Relaxed structures: TiMoS2Se2

In TiMoS2Se2, one Se atom in 8 (next to 3 Ti) was replaced by P, As or Sb. All runs used one cell of 24 atoms, in which the atoms and the lattice relaxed.

P substituting for Se (next to 3 Ti) in TiMoS2Se2 (P3m1), 1 in 8, relaxed in r2SCAN+D3(BJ) (VASP):
{"group": "P3m1", "cell": {"a": 6.638, "c": 12.268}, "sites": [["Mo", "1a", 0, 0, 0.2454], ["Mo", "3d", 0.0001, 0.5001, 0.2448], ["P", "1a", 0, 0, 0.8635], ["S", "1a", 0, 0, 0.6286], ["S", "1c", "2/3", "1/3", 0.1243], ["S", "3d", 0.1658, 0.3317, 0.1239], ["S", "3d", 0.5008, 0.0017, 0.6264], ["Se", "1c", "2/3", "1/3", 0.3806], ["Se", "3d", 0.1666, 0.3332, 0.381], ["Se", "3d", 0.5005, 0.001, 0.8825], ["Ti", "1c", "2/3", "1/3", 0.7454], ["Ti", "3d", 0.1682, 0.3364, 0.7455]]}

P substituting for Se (next to 3 Ti) in TiMoS2Se2 (P3m1), 1 in 8, relaxed in rev-vdW-DF2 (VASP):
{"group": "P3m1", "cell": {"a": 6.623, "c": 12.274}, "sites": [["Mo", "1a", 0, 0, 0.2452], ["Mo", "3d", 0.0002, 0.5001, 0.2446], ["P", "1a", 0, 0, 0.8672], ["S", "1a", 0, 0, 0.6255], ["S", "1c", "2/3", "1/3", 0.1229], ["S", "3d", 0.1658, 0.3316, 0.1226], ["S", "3d", 0.5007, 0.0013, 0.6255], ["Se", "1c", "2/3", "1/3", 0.3822], ["Se", "3d", 0.1666, 0.3333, 0.3826], ["Se", "3d", 0.5005, 0.001, 0.8838], ["Ti", "1c", "2/3", "1/3", 0.7452], ["Ti", "3d", 0.1672, 0.3345, 0.7449]]}

As substituting for Se (next to 3 Ti) in TiMoS2Se2 (P3m1), 1 in 8, relaxed in r2SCAN+D3(BJ) (VASP):
{"group": "P3m1", "cell": {"a": 6.6, "c": 12.485}, "sites": [["As", "1a", 0, 0, 0.8858], ["Mo", "1a", 0, 0, 0.2458], ["Mo", "3d", 0.0001, 0.5, 0.2454], ["S", "1a", 0, 0, 0.6245], ["S", "1c", "2/3", "1/3", 0.126], ["S", "3d", 0.1662, 0.3324, 0.1261], ["S", "3d", 0.5011, 0.0023, 0.6265], ["Se", "1c", "2/3", "1/3", 0.3793], ["Se", "3d", 0.0002, 0.5001, 0.8796], ["Se", "3d", 0.1668, 0.3335, 0.3795], ["Ti", "1c", "2/3", "1/3", 0.7489], ["Ti", "3d", 0.1664, 0.3327, 0.7395]]}

As substituting for Se (next to 3 Ti) in TiMoS2Se2 (P3m1), 1 in 8, relaxed in rev-vdW-DF2 (VASP):
{"group": "P3m1", "cell": {"a": 6.559, "c": 12.605}, "sites": [["As", "1a", 0, 0, 0.892], ["Mo", "1a", 0, 0, 0.2466], ["Mo", "3d", 0.5, 0.0001, 0.2465], ["S", "1a", 0, 0, 0.6227], ["S", "1c", "2/3", "1/3", 0.1263], ["S", "3d", 0.1665, 0.333, 0.1265], ["S", "3d", 0.5008, 0.0017, 0.624], ["Se", "1c", "2/3", "1/3", 0.3813], ["Se", "3d", 0.1667, 0.3333, 0.3814], ["Se", "3d", 0.5, 0, 0.8799], ["Ti", "1c", "2/3", "1/3", 0.7475], ["Ti", "3d", 0.167, 0.334, 0.7362]]}

Sb substituting for Se (next to 3 Ti) in TiMoS2Se2 (P3m1), 1 in 8, relaxed in r2SCAN+D3(BJ) (VASP):
{"group": "P3m1", "cell": {"a": 6.566, "c": 12.828}, "sites": [["Mo", "1a", 0, 0, 0.2495], ["Mo", "3d", 0.5002, 0.0004, 0.2499], ["S", "1a", 0, 0, 0.6249], ["S", "1c", "2/3", "1/3", 0.1321], ["S", "3d", 0.1671, 0.3341, 0.1327], ["S", "3d", 0.5012, 0.0025, 0.6217], ["Sb", "1a", 0, 0, 0.905], ["Se", "1c", "2/3", "1/3", 0.3806], ["Se", "3d", 0.1665, 0.3329, 0.3805], ["Se", "3d", 0.5009, 0.0018, 0.8725], ["Ti", "1c", "2/3", "1/3", 0.7424], ["Ti", "3d", 0.1697, 0.3394, 0.7311]]}

Sb substituting for Se (next to 3 Ti) in TiMoS2Se2 (P3m1), 1 in 8, relaxed in rev-vdW-DF2 (VASP):
{"group": "P3m1", "cell": {"a": 6.551, "c": 12.84}, "sites": [["Mo", "1a", 0, 0, 0.2497], ["Mo", "3d", 0.5003, 0.0006, 0.25], ["S", "1a", 0, 0, 0.6237], ["S", "1c", "2/3", "1/3", 0.1311], ["S", "3d", 0.167, 0.334, 0.1318], ["S", "3d", 0.5011, 0.0022, 0.6199], ["Sb", "1a", 0, 0, 0.9076], ["Se", "1c", "2/3", "1/3", 0.3825], ["Se", "3d", 0.1665, 0.333, 0.3823], ["Se", "3d", 0.5011, 0.0022, 0.8737], ["Ti", "1c", "2/3", "1/3", 0.7404], ["Ti", "3d", 0.17, 0.3399, 0.7307]]}
